Relaxed structures: Hg7Se3Te4

In Hg7Se3Te4, one Hg atom in 21 (site 6 of 7) was replaced by Li, Ga or Ag. All runs used one cell of 42 atoms, in which the atoms and the lattice relaxed.

Li substituting for Hg (site 6 of 7) in Hg7Se3Te4 (Cm), 1 in 21, relaxed in r2SCAN:
42
Lattice="0.0001 -7.819 -0.0045 -6.7702 -3.9094 -0.0023 -0.0004 2.5915 -25.8319" pbc="T T T"
Hg -4.517 -5.229 -25.546
Hg -0.003 -5.228 -25.546
Hg -2.259 -1.319 -25.543
Se -4.518 -7.834 -24.785
Se -2.258 -3.924 -24.783
Se -0.003 -0.018 -24.78
Hg -4.576 -7.792 -22.089
Hg -2.198 -3.883 -22.087
Hg -0.002 -0.079 -22.084
Te -2.259 -6.526 -21.117
Te -4.515 -2.616 -21.114
Te -0.002 -2.617 -20.95
Hg -2.257 -6.526 -18.184
Hg -4.514 -2.616 -18.181
Li 0 -2.615 -18.084
Se -4.538 -5.236 -17.57
Se 0 -5.193 -17.571
Se -2.233 -1.327 -17.568
Hg -6.769 -9.196 -14.944
Hg -4.456 -5.192 -14.941
Hg -2.312 -1.282 -14.939
Se -4.536 -7.816 -14.068
Se -6.769 -3.946 -14.067
Se -2.233 -3.906 -14.066
Hg -4.511 -7.825 -11.446
Hg -6.767 -3.916 -11.446
Hg -2.254 -3.916 -11.444
Te -2.254 -6.523 -10.352
Te -6.768 -6.523 -10.346
Te -4.512 -2.613 -10.35
Hg -2.254 -6.519 -7.553
Hg -4.515 -2.61 -7.551
Hg -6.769 -6.523 -7.548
Te -6.769 -9.128 -6.465
Te -4.512 -5.217 -6.47
Te -2.257 -1.308 -6.468
Hg -4.514 -5.213 -3.646
Hg -0.001 -5.214 -3.633
Hg -2.258 -1.304 -3.643
Te -4.512 -7.819 -2.591
Te -2.26 -3.909 -2.589
Te -0.001 -0.005 -2.587

Li substituting for Hg (site 6 of 7) in Hg7Se3Te4 (Cm), 1 in 21, relaxed in PBEsol:
42
Lattice="0 -7.7489 -0.0047 -6.7091 -3.8745 -0.0024 -0.0002 2.5674 -25.5783" pbc="T T T"
Hg -4.473 -5.184 -25.299
Hg -0.001 -5.186 -25.299
Hg -2.239 -1.309 -25.297
Se -4.477 -7.765 -24.537
Se -2.234 -3.891 -24.535
Se -0.001 -0.022 -24.532
Hg -4.541 -7.721 -21.869
Hg -2.17 -3.846 -21.866
Hg -0.001 -0.089 -21.863
Te -2.237 -6.469 -20.913
Te -4.473 -2.595 -20.911
Te -0.001 -2.595 -20.71
Hg -2.236 -6.468 -18.029
Hg -4.473 -2.594 -18.027
Li 0 -2.592 -17.876
Se -4.491 -5.187 -17.409
Se 0 -5.154 -17.41
Se -2.218 -1.313 -17.406
Hg -4.43 -5.153 -14.794
Hg 0.001 -5.223 -14.794
Hg -2.277 -1.278 -14.791
Se -4.491 -7.748 -13.935
Se -2.217 -3.873 -13.933
Se 0 -0.031 -13.932
Hg -4.473 -7.753 -11.33
Hg -6.708 -3.881 -11.33
Hg -2.234 -3.878 -11.328
Te -2.235 -6.463 -10.252
Te -6.708 -6.463 -10.244
Te -4.473 -2.588 -10.25
Hg -2.233 -6.46 -7.476
Hg -4.475 -2.586 -7.474
Hg 0 -2.59 -7.467
Te -4.471 -5.169 -6.408
Te 0 -5.172 -6.399
Te -2.237 -1.295 -6.406
Hg -4.472 -5.167 -3.612
Hg 0 -5.168 -3.597
Hg -2.237 -1.293 -3.609
Te -4.47 -7.749 -2.566
Te -2.239 -3.874 -2.564
Te 0 -0.006 -2.561

Li substituting for Hg (site 6 of 7) in Hg7Se3Te4 (Cm), 1 in 21, relaxed in HSE06:
42
Lattice="-0.0007 -7.8086 0.002 -6.7804 -3.9049 0.001 0.0003 2.6094 -25.7472" pbc="T T T"
Hg -4.524 -5.166 -25.49
Hg -0.003 -5.167 -25.488
Hg -2.26 -1.263 -25.492
Se -4.523 -7.778 -24.703
Se -2.261 -3.873 -24.703
Se -0.001 0.029 -24.701
Hg -4.572 -7.725 -22.003
Hg -2.216 -3.819 -22.002
Hg -0.004 -0.022 -21.998
Te -2.26 -6.475 -21.037
Te -4.525 -2.571 -21.038
Te -0.001 -2.578 -20.899
Hg -2.257 -6.499 -18.117
Hg -4.522 -2.594 -18.118
Li -6.78 -6.493 -18.04
Se -6.78 -9.075 -17.493
Se -4.536 -5.207 -17.492
Se -2.243 -1.303 -17.493
Hg -6.78 -9.163 -14.877
Hg -4.484 -5.202 -14.875
Hg -2.294 -1.297 -14.876
Se -4.532 -7.804 -14
Se -6.779 -3.923 -14.003
Se -2.247 -3.899 -14.001
Hg -4.52 -7.853 -11.379
Hg -6.778 -3.948 -11.381
Hg -2.257 -3.948 -11.38
Te -6.779 -6.536 -10.302
Te -2.259 -6.537 -10.305
Te -4.519 -2.632 -10.306
Hg -6.78 -6.522 -7.51
Hg -2.259 -6.52 -7.512
Hg -4.521 -2.616 -7.513
Te -4.519 -5.213 -6.449
Te 0 -5.213 -6.445
Te -2.26 -1.309 -6.45
Hg -4.521 -5.213 -3.636
Hg -0.001 -5.214 -3.63
Hg -2.26 -1.308 -3.636
Te -4.52 -7.812 -2.595
Te -2.261 -3.907 -2.596
Te 0 -0.005 -2.595

Ga substituting for Hg (site 6 of 7) in Hg7Se3Te4 (Cm), 1 in 21, relaxed in r2SCAN:
42
Lattice="0.0001 -7.8621 0.0069 -6.8023 -3.931 0.0033 -0.0004 2.6436 -25.7361" pbc="T T T"
Hg -4.504 -5.196 -25.465
Hg -6.802 -1.318 -25.469
Hg -2.297 -1.265 -25.468
Se -4.56 -7.817 -24.684
Se -2.242 -3.886 -24.688
Se 0 0.002 -24.693
Hg -4.546 -7.828 -22.031
Hg -2.259 -3.897 -22.035
Hg -0.001 0.015 -22.039
Te -2.269 -6.521 -21.031
Te -4.535 -2.589 -21.034
Te -0.001 -2.59 -20.873
Hg -2.231 -6.561 -18.205
Hg -4.569 -2.631 -18.209
Ga 0 -2.595 -18.186
Se -6.802 -8.933 -17.478
Se -4.725 -5.341 -17.485
Se -2.077 -1.41 -17.488
Hg -4.626 -5.292 -14.705
Hg 0 -5.14 -14.7
Hg -2.176 -1.361 -14.708
Se -4.477 -7.892 -14.032
Se -2.326 -3.961 -14.035
Se 0 0.07 -14.033
Hg -4.514 -7.869 -11.337
Hg -2.291 -3.938 -11.34
Hg -0.001 0.027 -11.337
Te -0.001 -2.617 -10.369
Te -2.268 -6.544 -10.296
Te -4.536 -2.612 -10.299
Hg -2.261 -6.542 -7.457
Hg -4.541 -2.611 -7.46
Hg 0 -2.624 -7.545
Te -4.548 -5.241 -6.457
Te -2.254 -1.31 -6.461
Te 0 -5.218 -6.433
Hg -4.543 -5.239 -3.631
Hg 0 -5.226 -3.595
Hg -2.261 -1.308 -3.635
Te -4.523 -7.852 -2.577
Te -2.28 -3.92 -2.581
Te 0 0.007 -2.584

Ga substituting for Hg (site 6 of 7) in Hg7Se3Te4 (Cm), 1 in 21, relaxed in PBEsol:
42
Lattice="-0.0001 -7.7887 0.0029 -6.7401 -3.8945 0.0016 0.0006 2.6059 -25.5174" pbc="T T T"
Hg -4.47 -5.166 -25.256
Hg 0 -5.208 -25.255
Hg -2.271 -1.272 -25.257
Se -4.515 -7.762 -24.488
Se -2.225 -3.868 -24.49
Se 0 -0.01 -24.492
Hg -4.502 -7.772 -21.855
Hg -2.237 -3.877 -21.856
Hg 0.001 -0.002 -21.858
Te -2.246 -6.477 -20.86
Te -4.493 -2.583 -20.862
Te 0.001 -2.584 -20.712
Hg -2.242 -6.49 -18.06
Hg -4.503 -2.594 -18.061
Ga -0.001 -2.586 -18.031
Se -4.657 -5.278 -17.335
Se -0.002 -4.998 -17.335
Se -2.085 -1.384 -17.337
Hg -4.556 -5.229 -14.588
Hg 0 -5.122 -14.59
Hg -2.184 -1.334 -14.59
Se -4.449 -7.813 -13.906
Se -2.291 -3.919 -13.907
Se 0 0.053 -13.907
Hg -4.476 -7.798 -11.238
Hg -6.739 -3.878 -11.238
Hg -2.261 -3.903 -11.239
Te -6.739 -6.49 -10.259
Te -2.245 -6.488 -10.207
Te -4.493 -2.594 -10.209
Hg -6.739 -6.496 -7.46
Hg -2.241 -6.487 -7.402
Hg -4.497 -2.593 -7.403
Te -6.739 -9.073 -6.379
Te -4.502 -5.195 -6.399
Te -2.236 -1.301 -6.401
Hg -6.739 -9.079 -3.573
Hg -4.498 -5.193 -3.602
Hg -2.24 -1.299 -3.603
Te -4.483 -7.783 -2.561
Te -6.739 -3.892 -2.562
Te -2.255 -3.889 -2.562

Ga substituting for Hg (site 6 of 7) in Hg7Se3Te4 (Cm), 1 in 21, relaxed in HSE06:
42
Lattice="-0.0001 -7.8482 -0.0003 -6.7966 -3.9242 -0.0001 0.0001 2.6153 -25.7555" pbc="T T T"
Hg -4.514 -5.219 -25.513
Hg 0 -5.247 -25.514
Hg -2.283 -1.295 -25.513
Se -4.549 -7.834 -24.71
Se -2.248 -3.91 -24.71
Se 0 -0.017 -24.712
Hg -4.543 -7.838 -22.053
Hg -2.253 -3.914 -22.053
Hg 0 -0.01 -22.055
Te -2.265 -6.537 -21.067
Te -4.531 -2.613 -21.067
Te 0 -2.613 -20.895
Hg -2.263 -6.546 -18.243
Hg -4.533 -2.623 -18.243
Ga 0 -2.619 -18.189
Se -4.705 -5.337 -17.499
Se 0 -5.033 -17.499
Se -2.092 -1.413 -17.499
Hg -4.591 -5.272 -14.744
Hg 0 -5.168 -14.743
Hg -2.206 -1.348 -14.743
Se -4.491 -7.876 -14.022
Se -2.305 -3.951 -14.022
Se 0 0.041 -14.022
Hg -4.518 -7.859 -11.33
Hg -2.278 -3.935 -11.33
Hg 0 0.01 -11.33
Te -2.265 -6.543 -10.307
Te -4.531 -2.619 -10.307
Te 0 -2.62 -10.347
Hg -2.261 -6.538 -7.473
Hg -4.535 -2.614 -7.473
Hg 0 -2.621 -7.518
Te -4.538 -5.236 -6.466
Te -2.259 -1.312 -6.465
Te 0 -5.224 -6.45
Hg -4.535 -5.231 -3.64
Hg 0 -5.225 -3.614
Hg -2.262 -1.307 -3.64
Te -4.523 -7.844 -2.601
Te -2.273 -3.919 -2.601
Te 0 0 -2.601

Ag substituting for Hg (site 6 of 7) in Hg7Se3Te4 (Cm), 1 in 21, relaxed in r2SCAN:
42
Lattice="0.0001 -7.8244 -0.0037 -6.7744 -3.9121 -0.002 -0.0005 2.5958 -25.8743" pbc="T T T"
Hg -4.524 -5.231 -25.597
Hg -0.004 -5.226 -25.598
Hg -2.259 -1.319 -25.595
Se -4.519 -7.838 -24.837
Se -2.263 -3.926 -24.835
Se -0.004 -0.011 -24.832
Hg -4.557 -7.811 -22.138
Hg -2.224 -3.898 -22.137
Hg -0.003 -0.045 -22.133
Te -2.262 -6.528 -21.136
Te -4.518 -2.616 -21.134
Te -0.003 -2.615 -21.054
Ag 0 -2.618 -18.256
Hg -2.259 -6.528 -18.22
Hg -4.516 -2.616 -18.218
Se -4.539 -5.236 -17.568
Se 0 -5.199 -17.568
Se -2.236 -1.324 -17.566
Hg -6.773 -9.168 -14.932
Hg -4.487 -5.209 -14.931
Hg -2.283 -1.297 -14.929
Se -4.528 -7.824 -14.075
Se -6.773 -3.935 -14.073
Se -2.243 -3.912 -14.073
Hg -4.514 -7.83 -11.449
Hg -6.77 -3.921 -11.447
Hg -2.252 -3.918 -11.447
Te -6.771 -6.527 -10.353
Te -2.254 -6.527 -10.36
Te -4.513 -2.615 -10.359
Hg -6.773 -6.525 -7.553
Hg -2.256 -6.524 -7.56
Hg -4.516 -2.612 -7.558
Te -6.773 -9.134 -6.477
Te -4.514 -5.22 -6.478
Te -2.258 -1.308 -6.476
Hg -4.517 -5.217 -3.651
Hg -0.001 -5.217 -3.647
Hg -2.26 -1.305 -3.649
Te -4.517 -7.825 -2.602
Te -2.26 -3.913 -2.6
Te -0.001 -0.002 -2.599

Ag substituting for Hg (site 6 of 7) in Hg7Se3Te4 (Cm), 1 in 21, relaxed in PBEsol:
42
Lattice="0 -7.7487 -0.0043 -6.7084 -3.8743 -0.0022 -0.0001 2.5685 -25.6438" pbc="T T T"
Hg -4.475 -5.184 -25.376
Hg -0.001 -5.182 -25.377
Hg -2.236 -1.31 -25.374
Se -4.473 -7.766 -24.612
Se -2.237 -3.891 -24.61
Se -0.001 -0.017 -24.606
Hg -4.512 -7.736 -21.942
Hg -2.198 -3.862 -21.94
Hg -0.001 -0.049 -21.936
Te -2.238 -6.467 -20.944
Te -4.472 -2.593 -20.942
Te -0.001 -2.591 -20.846
Hg -2.237 -6.468 -18.07
Hg -4.472 -2.594 -18.068
Ag 0 -2.596 -18.099
Se -4.51 -5.197 -17.418
Se 0 -5.134 -17.418
Se -2.199 -1.323 -17.416
Hg -4.45 -5.162 -14.795
Hg 0.001 -5.2 -14.795
Hg -2.257 -1.287 -14.793
Se -4.483 -7.75 -13.952
Se -2.224 -3.876 -13.95
Se 0.001 -0.021 -13.947
Hg -4.472 -7.753 -11.344
Hg -6.707 -3.88 -11.341
Hg -2.234 -3.879 -11.341
Te -6.707 -6.462 -10.261
Te -2.235 -6.462 -10.266
Te -4.471 -2.588 -10.264
Hg -2.235 -6.461 -7.49
Hg -4.473 -2.586 -7.487
Hg 0 -2.587 -7.483
Te -4.471 -5.169 -6.42
Te 0 -5.17 -6.417
Te -2.237 -1.295 -6.418
Hg -4.472 -5.168 -3.622
Hg 0 -5.168 -3.617
Hg -2.237 -1.293 -3.619
Te -4.472 -7.75 -2.579
Te -2.237 -3.876 -2.577
Te 0 -0.003 -2.575

Ag substituting for Hg (site 6 of 7) in Hg7Se3Te4 (Cm), 1 in 21, relaxed in HSE06:
42
Lattice="-0.0005 -7.8353 -0.0076 -6.7563 -3.9181 -0.0037 0.0007 2.5865 -25.8603" pbc="T T T"
Hg -4.509 -5.249 -25.618
Hg -0.002 -5.245 -25.619
Hg -2.25 -1.331 -25.615
Se -4.504 -7.857 -24.839
Se -2.256 -3.939 -24.835
Se -0.001 -0.018 -24.83
Hg -4.533 -7.85 -22.147
Hg -2.226 -3.933 -22.143
Hg -0.001 -0.061 -22.137
Te -2.255 -6.548 -21.127
Te -4.505 -2.631 -21.123
Te -0.001 -2.631 -21.078
Ag 0 -2.627 -18.265
Hg -2.253 -6.547 -18.2
Hg -4.503 -2.629 -18.196
Se -4.509 -5.24 -17.546
Se 0 -5.233 -17.547
Se -2.247 -1.322 -17.542
Hg -6.755 -9.171 -14.916
Hg -4.489 -5.229 -14.911
Hg -2.264 -1.311 -14.907
Se -4.512 -7.84 -14.052
Se -6.755 -3.937 -14.048
Se -2.242 -3.923 -14.048
Hg -4.504 -7.852 -11.424
Hg -6.754 -3.938 -11.42
Hg -2.248 -3.935 -11.42
Te -6.755 -6.538 -10.343
Te -2.251 -6.538 -10.349
Te -4.502 -2.621 -10.345
Hg -6.755 -6.541 -7.542
Hg -2.251 -6.54 -7.548
Hg -4.503 -2.623 -7.544
Te -6.756 -9.147 -6.485
Te -4.503 -5.228 -6.481
Te -2.252 -1.31 -6.477
Hg -4.504 -5.23 -3.657
Hg -0.001 -5.23 -3.657
Hg -2.253 -1.312 -3.653
Te -4.506 -7.837 -2.622
Te -2.252 -3.919 -2.618
Te -0.001 -0.002 -2.615
